Relaxed structures: CsBr

One point defect at a time was put into CsBr: Cs vacancy; Br interstitial; Li interstitial. The perfect cell has 32 atoms. Its lattice was held, and the atoms relaxed.

A neutral Cs vacancy in CsBr (Pm-3m), 32-atom cell, spin-polarized, relaxed in PBEsol (GPAW):
{"group": "Fm-3m", "cell": {"a": 16.989}, "sites": [["Br", "32f", 0.1244, 0.1244, 0.3756], ["Br", "32f", 0.1289, 0.1289, 0.1289], ["Cs", "4b", 0, 0, 0.5], ["Cs", "8c", 0.25, 0.25, 0.25], ["Cs", "24d", 0, 0.25, 0.25], ["Cs", "24e", 0, 0, 0.2377]]}

A neutral Br interstitial in CsBr (Pm-3m), 32-atom cell, spin-polarized, relaxed in PBEsol (GPAW):
{"group": "Fmm2", "cell": {"a": 16.989, "b": 16.989, "c": 16.989}, "sites": [["Br", "4a", 0, 0, 0.7482], ["Br", "8d", 0.1183, 0, 0.2481], ["Br", "8d", 0.1242, 0, 0.9971], ["Br", "8d", 0.1242, 0, 0.4991], ["Br", "8d", 0.1705, 0, 0.7481], ["Br", "16e", 0.1242, 0.249, 0.7481], ["Br", "16e", 0.1273, 0.25, 0.4981], ["Cs", "8c", 0, 0.1232, 0.3713], ["Cs", "8c", 0, 0.1232, 0.1249], ["Cs", "8c", 0, 0.1371, 0.611], ["Cs", "8c", 0, 0.1371, 0.8852], ["Cs", "16e", 0.2446, 0.1282, 0.1199], ["Cs", "16e", 0.2446, 0.1282, 0.3763]]}

A neutral Li interstitial in CsBr (Pm-3m), 32-atom cell, spin-polarized, relaxed in PBEsol (GPAW):
{"group": "Fmm2", "cell": {"a": 16.989, "b": 16.989, "c": 16.989}, "sites": [["Br", "8d", 0.125, 0, 0.0008], ["Br", "8d", 0.1255, 0, 0.2481], ["Br", "8d", 0.1258, 0, 0.4935], ["Br", "8d", 0.1309, 0, 0.7281], ["Br", "16e", 0.1243, 0.2497, 0.2486], ["Br", "16e", 0.1305, 0.2447, 0.5001], ["Cs", "8c", 0, 0.1204, 0.3716], ["Cs", "8c", 0, 0.1236, 0.1261], ["Cs", "8c", 0, 0.1302, 0.6146], ["Cs", "8c", 0, 0.1493, 0.891], ["Cs", "16e", 0.2456, 0.1263, 0.1205], ["Cs", "16e", 0.2471, 0.1235, 0.8711], ["Li", "4a", 0, 0, 0.7785]]}
